Relaxed structures: PdAu

Films of PdAu with (11-20) faces were cut to different thicknesses. Each has the bulk's composition, and bare surfaces. The in-plane lattice was held at the bulk's, and all atoms relaxed.

PdAu (P-6m2), relaxed in PBEsol (VASP):
{"group": "P-6m2", "cell": {"a": 2.798, "c": 4.656}, "sites": [["Au", "1f", "2/3", "1/3", 0.5], ["Pd", "1a", 0, 0, 0]]}

The (11-20) surface of PdAu (P-6m2), 4.2 Å film, relaxed in PBEsol (VASP):
6
Lattice="4.6563 0 0 0 4.8462 0 0 0 15.8009" pbc="T T F"
Au 2.328 2.334 6.525
Pd 0 0.91 6.621
Pd 0 3.309 7.9
Au 2.328 4.74 7.9
Pd 0 0.91 9.179
Au 2.328 2.334 9.275

The (11-20) surface of PdAu (P-6m2), 5.6 Å film, relaxed in PBEsol (VASP):
8
Lattice="4.6563 0 0 0 4.8462 0 0 0 17.2014" pbc="T T F"
Pd 0 0.911 6.648
Au 2.328 2.348 6.578
Au 2.328 4.769 7.769
Pd 0 3.28 7.877
Pd 0 0.857 9.324
Au 2.328 2.346 9.433
Pd 0 3.334 10.554
Au 2.328 4.771 10.624

The (11-20) surface of PdAu (P-6m2), 7.0 Å film, relaxed in PBEsol (VASP):
10
Lattice="4.6563 0 0 0 4.8462 0 0 0 18.6019" pbc="T T F"
Au 2.328 2.357 6.536
Pd 0 0.899 6.682
Au 2.328 4.779 7.801
Pd 0 3.277 7.901
Pd 0 0.825 9.301
Au 2.328 2.395 9.301
Pd 0 3.277 10.701
Au 2.328 4.779 10.801
Pd 0 0.899 11.92
Au 2.328 2.357 12.066

The (11-20) surface of PdAu (P-6m2), 8.4 Å film, relaxed in PBEsol (VASP):
12
Lattice="4.6563 0 0 0 4.8462 0 0 0 20.0024" pbc="T T F"
Au 2.328 2.36 6.536
Pd 0 0.92 6.696
Au 2.328 4.775 7.776
Pd 0 3.284 7.929
Pd 0 0.811 9.322
Au 2.328 2.388 9.322
Pd 0 3.234 10.68
Au 2.328 4.811 10.681
Pd 0 0.861 12.074
Au 2.328 2.352 12.226
Pd 0 3.343 13.307
Au 2.328 4.783 13.467
